Mo3Co2Al6 (P-1)

The starting structure is that of Mo3Al8 (C2/m), with the Al on one of its sites replaced by Co.

Method
VASP relaxed the atoms and the lattice in PBE, with PBE PAW potentials (Al, Co, Mo_pv), a 520 eV cutoff, Gaussian smearing of 0.1 eV and 6×4×3 k-points along the computed cell's own vectors. The spins are collinear and spin–orbit coupling is left out, so no moment has an orbital part. An atom's moment is the part within a sphere round it, so the atoms' moments needn't add up to the cell's. In a test, such moments on V to Ni lay typically 0.2 to 0.4 μB from measured ordered moments. In a test, a search of spin orders like the one below ended with antiparallel spins for three in four known antiferromagnets, and with parallel ones for seven in eight ferromagnets.

Computing times, on virtual CPUs of a shared server
Method | k-points | Work | Runs | Total CPU time
PBE (VASP) | 6×4×3 | 1 cell of 22 atoms, relaxed | 18 | 23 h
A total includes any relaxation, mostly from another method's geometry, and further runs for band edges, spin states, other properties or references, whose cells and meshes can differ.

The relaxed crystal lies within 0.1 Å of the higher symmetry C2/m. In a test of crystals so near a higher symmetry, about one in twenty had stopped over 1 meV per atom short of its minimum. The PBE formation energy is against the pure elements, each relaxed by the same method, and has no fitted corrections. In a test on known compounds, such values lay typically 0.05 eV per atom from measured enthalpies, and over 0.18 in one case of ten. It doesn't show whether the crystal is stable against other compounds.

Results
Property | Method and value
Net spin moment of the 22-atom cell | PBE gives 0.00 μB
Formation energy | PBE gives −0.134 eV/atom
Volume | PBE gives 14.35 Å³ per atom

In PBE the state given has antiparallel spins that cancel, and no gap or one of under 0.1 eV. Its spins started with sizes of 2.5 μB on Co. The cell was doubled to hold this order. The crystal was first relaxed from a start with parallel spins, and two other patterns of signs were then tried at that geometry. The lower lay 14 meV per atom of Co below the first state, so it was relaxed in its turn and is the one given. The first had no atom with a moment of 0.1 μB or more, with a net moment of 0.00 μB for this cell. An order that wasn't tried may lie lower. The relaxation kept the symmetry of the atoms and their starting spins. Any distortions of under 0.02 Å were then averaged out. The crystal started in the space group C2/m and ended in P-1. That change may belong to this one state at 0 K, and need not be seen in a sample.

Structure
The crystal is triclinic (P-1). Its 22-atom cell in JSON:
{"lattice_angstrom": [[4.4025, -1.918, -0.1544], [4.4015, 5.7518, -0.1571], [2.2533, -1.921, 9.2701]], "species": ["Al", "Al", "Al", "Al", "Al", "Al", "Al", "Al", "Al", "Al", "Al", "Al", "Co", "Co", "Co", "Co", "Mo", "Mo", "Mo", "Mo", "Mo", "Mo"], "fractional": [[0.497, 0.1369, 0.9147], [0.003, 0.3631, 0.0853], [0.0181, 0.0939, 0.2637], [0.4819, 0.4061, 0.7363], [0.9846, 0.1792, 0.5533], [0.5154, 0.3208, 0.4467], [0.997, 0.6369, 0.9147], [0.503, 0.8631, 0.0853], [0.5181, 0.5939, 0.2637], [0.9819, 0.9061, 0.7363], [0.4846, 0.6792, 0.5533], [0.0154, 0.8208, 0.4467], [0.4938, 0.2286, 0.1887], [0.0062, 0.2714, 0.8113], [0.9938, 0.7286, 0.1887], [0.5062, 0.7714, 0.8113], [0.0, 0.0, 0.0], [0.4822, 0.0401, 0.6378], [0.0178, 0.4599, 0.3622], [0.5, 0.5, 0.0], [0.9822, 0.5401, 0.6378], [0.5178, 0.9599, 0.3622]]}

Spin moments in μB, in the same order of atoms:
PBE: 0.00 0.00 0.00 0.00 0.00 0.00 0.00 0.00 0.00 0.00 0.00 0.00 1.10 −1.10 −1.10 1.10 −0.07 0.04 −0.04 0.07 −0.04 0.04